Relaxed structures: LaCuO3

The amount of Ra in LaCuO3 was varied, by putting it in place of one La atom in cells of 40 and 20 atoms. In each cell the atoms and the lattice relaxed.

Ra substituting for La in LaCuO3 (R-3c), 12.5% Ra, relaxed in r2SCAN (our DFT code):
{"group": "R32", "cell": {"a": 10.969, "c": 13.311}, "sites": [["Cu", "6c", 0, 0, 0.2513], ["Cu", "18f", 0.0017, 0.5005, 0.2495], ["La", "3b", 0, 0, 0.5], ["La", "9d", 0, 0.5034, 0], ["La", "9e", 0, 0.4996, 0.5], ["O", "9d", 0, 0.2711, 0], ["O", "9d", 0, 0.7498, 0], ["O", "9e", 0, 0.2292, 0.5], ["O", "9e", 0, 0.7329, 0.5], ["O", "18f", 0.0654, 0.9005, 0.665], ["O", "18f", 0.0674, 0.174, 0.174], ["Ra", "3a", 0, 0, 0]]}

Ra substituting for La in LaCuO3 (R-3c), 12.5% Ra, relaxed in PBEsol (our DFT code):
{"group": "R32", "cell": {"a": 10.928, "c": 13.197}, "sites": [["Cu", "6c", 0, 0, 0.2511], ["Cu", "18f", 0.0014, 0.5002, 0.2495], ["La", "3b", 0, 0, 0.5], ["La", "9d", 0, 0.5034, 0], ["La", "9e", 0, 0.5001, 0.5], ["O", "9d", 0, 0.2726, 0], ["O", "9d", 0, 0.7507, 0], ["O", "9e", 0, 0.2266, 0.5], ["O", "9e", 0, 0.7301, 0.5], ["O", "18f", 0.0632, 0.8982, 0.6651], ["O", "18f", 0.0646, 0.1742, 0.1744], ["Ra", "3a", 0, 0, 0]]}

Ra substituting for La in LaCuO3 (R-3c), 12.5% Ra, relaxed in BEEF-vdW (VASP):
{"group": "R32", "cell": {"a": 11.21, "c": 13.427}, "sites": [["Cu", "6c", 0, 0, 0.2513], ["Cu", "18f", 0.0019, 0.5004, 0.2494], ["La", "3b", 0, 0, 0.5], ["La", "9d", 0, 0.5033, 0], ["La", "9e", 0, 0.5007, 0.5], ["O", "9d", 0, 0.2778, 0], ["O", "9d", 0, 0.7555, 0], ["O", "9e", 0, 0.2199, 0.5], ["O", "9e", 0, 0.724, 0.5], ["O", "18f", 0.0564, 0.8918, 0.6649], ["O", "18f", 0.0582, 0.1746, 0.1748], ["Ra", "3a", 0, 0, 0]]}

Ra substituting for La in LaCuO3 (R-3c), 12.5% Ra, relaxed in HSE06 (our DFT code):
{"group": "R32", "cell": {"a": 10.961, "c": 13.273}, "sites": [["Cu", "6c", 0, 0, 0.2515], ["Cu", "18f", 0.0021, 0.5009, 0.2494], ["La", "3b", 0, 0, 0.5], ["La", "9d", 0, 0.5029, 0], ["La", "9e", 0, 0.4996, 0.5], ["O", "9d", 0, 0.2726, 0], ["O", "9d", 0, 0.7511, 0], ["O", "9e", 0, 0.2275, 0.5], ["O", "9e", 0, 0.7316, 0.5], ["O", "18f", 0.0638, 0.8988, 0.665], ["O", "18f", 0.0657, 0.1741, 0.1742], ["Ra", "3a", 0, 0, 0]]}

Ra substituting for La in LaCuO3 (R-3c), 25% Ra, relaxed in r2SCAN (our DFT code):
{"group": "R32", "cell": {"a": 5.528, "c": 26.649}, "sites": [["Cu", "6c", 0, 0, 0.1242], ["Cu", "6c", 0, 0, 0.3743], ["La", "3a", 0, 0, 0], ["La", "6c", 0, 0, 0.2493], ["O", "9d", 0, 0.5415, 0], ["O", "9e", 0, 0.5082, 0.5], ["O", "18f", 0.0115, 0.4613, 0.7458], ["Ra", "3b", 0, 0, 0.5]]}

Ra substituting for La in LaCuO3 (R-3c), 25% Ra, relaxed in PBEsol (our DFT code):
{"group": "R32", "cell": {"a": 5.507, "c": 26.424}, "sites": [["Cu", "6c", 0, 0, 0.1241], ["Cu", "6c", 0, 0, 0.3744], ["La", "3a", 0, 0, 0], ["La", "6c", 0, 0, 0.2497], ["O", "9d", 0, 0.5464, 0], ["O", "9e", 0, 0.5082, 0.5], ["O", "18f", 0.0121, 0.4558, 0.7456], ["Ra", "3b", 0, 0, 0.5]]}

Ra substituting for La in LaCuO3 (R-3c), 25% Ra, relaxed in BEEF-vdW (VASP):
{"group": "R32", "cell": {"a": 5.649, "c": 26.922}, "sites": [["Cu", "6c", 0, 0, 0.1239], ["Cu", "6c", 0, 0, 0.3741], ["La", "3a", 0, 0, 0], ["La", "6c", 0, 0, 0.2497], ["O", "9d", 0, 0.5571, 0], ["O", "9e", 0, 0.5127, 0.5], ["O", "18f", 0.0121, 0.4448, 0.7453], ["Ra", "3b", 0, 0, 0.5]]}

Ra substituting for La in LaCuO3 (R-3c), 25% Ra, relaxed in HSE06 (our DFT code):
{"group": "R32", "cell": {"a": 5.52, "c": 26.586}, "sites": [["Cu", "6c", 0, 0, 0.1241], ["Cu", "6c", 0, 0, 0.3742], ["La", "3a", 0, 0, 0], ["La", "6c", 0, 0, 0.2492], ["O", "9d", 0, 0.5426, 0], ["O", "9e", 0, 0.5101, 0.5], ["O", "18f", 0.0116, 0.4602, 0.7457], ["Ra", "3b", 0, 0, 0.5]]}
